Relaxed structures: Li2BeSiTe4

Biaxial strain was applied to Li2BeSiTe4 in the (001) plane. Positive strain is tensile. Indices refer to the conventional cell of the ordered crystal (P1). The atoms and the rest of the lattice relaxed, so that the only stress is the imposed one.

Li2BeSiTe4 (P1), relaxed in r2SCAN (GPAW):
16
Lattice="-7.5051 -0.0179 0.0058 -2.0282 7.0318 0.0015 -0.386 0.3286 -8.9331" pbc="T T T"
Te -2.595 4.508 -8.93
Li -2.609 7.161 -8.905
Be -4.524 3.455 -8.351
Li -1.28 3.669 -6.77
Li -5.856 7.244 -6.781
Te -6.053 4.398 -6.653
Te -1.306 1.058 -6.513
Be -3.021 6.978 -4.569
Si -4.872 3.899 -4.484
Te -2.498 4.632 -4.517
Te -5.187 1.347 -4.246
Te -6.131 4.873 -2.464
Te -1.328 0.906 -2.388
Si -3.767 0.404 -2.309
Li -1.258 3.638 -2.35
Te -4.942 0.951 -0.127

Li2BeSiTe4 (P1), +1.5% biaxial strain in the (001) plane, relaxed in PBEsol (GPAW):
16
Lattice="-7.4363 0.0037 0.0046 -2.0298 7.0677 0.0011 -0.3849 0.3312 -8.7423" pbc="T T T"
Be -4.585 3.478 -8.181
Li -1.293 3.685 -6.674
Li -3.744 0.274 -6.593
Te -6.059 4.506 -6.513
Te -1.189 1.086 -6.394
Te -2.477 4.656 -4.451
Be -2.971 6.998 -4.466
Si -4.857 3.939 -4.371
Te -5.184 1.376 -4.156
Li -1.194 3.631 -2.35
Te -1.282 0.922 -2.317
Te -6.078 4.93 -2.339
Si -3.733 0.431 -2.234
Te -4.95 0.936 -0.06
Te -2.267 4.165 -0.055
Li -2.223 6.799 -0.013

Li2BeSiTe4 (P1), +3% biaxial strain in the (001) plane, relaxed in PBEsol (GPAW):
16
Lattice="-7.5462 0.0038 0.0102 -2.0598 7.1722 0.001 -0.3834 0.3385 -8.6394" pbc="T T T"
Be -4.638 3.526 -8.089
Li -1.296 3.72 -6.583
Li -3.775 0.26 -6.522
Te -6.136 4.563 -6.448
Te -1.221 1.104 -6.328
Te -2.538 4.753 -4.391
Be -3.05 7.095 -4.414
Si -4.913 4.016 -4.309
Te -5.23 1.449 -4.106
Te -1.326 0.93 -2.271
Li -1.198 3.659 -2.336
Te -6.173 5.047 -2.313
Si -3.782 0.449 -2.205
Te -2.315 4.207 -0.052
Te -5.006 0.962 -0.039
Li -2.234 6.853 -0.012

Li2BeSiTe4 (P1), +4.5% biaxial strain in the (001) plane, relaxed in PBEsol (GPAW):
16
Lattice="-7.6561 0.0039 0.018 -2.0898 7.2766 -0.0027 -0.3802 0.3509 -8.5551" pbc="T T T"
Be -4.69 3.568 -8.008
Li -1.306 3.761 -6.511
Li -5.884 7.525 -6.469
Te -6.209 4.619 -6.397
Te -1.24 1.127 -6.272
Be -3.121 7.2 -4.372
Si -4.969 4.1 -4.26
Te -2.598 4.856 -4.345
Te -5.267 1.527 -4.063
Li -1.219 3.69 -2.328
Te -6.27 5.171 -2.304
Si -3.828 0.472 -2.18
Te -1.368 0.94 -2.229
Te -2.37 4.249 -0.051
Te -5.057 0.978 -0.018
Li -2.266 6.907 -0.012

Li2BeSiTe4 (P1), +4.5% biaxial strain in the (001) plane, relaxed in r2SCAN (GPAW):
16
Lattice="-7.8437 -0.017 0.019 -2.1211 7.3478 -0.0083 -0.3878 0.3603 -8.6858" pbc="T T T"
Te -2.763 4.662 -8.678
Li -2.752 7.341 -8.666
Be -4.707 3.598 -8.122
Li -1.315 3.78 -6.569
Li -6.009 7.552 -6.627
Te -6.285 4.597 -6.501
Te -1.349 1.117 -6.348
Te -2.691 4.914 -4.388
Be -3.214 7.273 -4.449
Si -5.061 4.147 -4.339
Te -5.324 1.571 -4.12
Te -6.424 5.248 -2.429
Te -1.445 0.932 -2.279
Li -1.334 3.721 -2.324
Si -3.906 0.477 -2.238
Te -5.099 1.011 -0.068

Li2BeSiTe4 (P1), +4.5% biaxial strain in the (001) plane, other dimensions held, relaxed in PBEsol (GPAW):
16
Lattice="-7.6561 0.0039 -0.0005 -2.0898 7.2766 -0.0002 -0.4026 0.3408 -8.861" pbc="T T T"
Te -2.699 4.615 -8.858
Li -2.727 7.303 -8.831
Be -4.615 3.52 -8.269
Li -5.939 7.433 -6.761
Li -1.333 3.748 -6.693
Te -6.17 4.511 -6.631
Te -1.327 1.094 -6.458
Te -2.594 4.866 -4.479
Be -3.142 7.215 -4.525
Si -4.972 4.11 -4.442
Te -5.271 1.549 -4.178
Te -6.312 5.2 -2.517
Te -1.368 0.944 -2.358
Li -1.309 3.717 -2.365
Si -3.834 0.489 -2.298
Te -5.008 0.986 -0.091
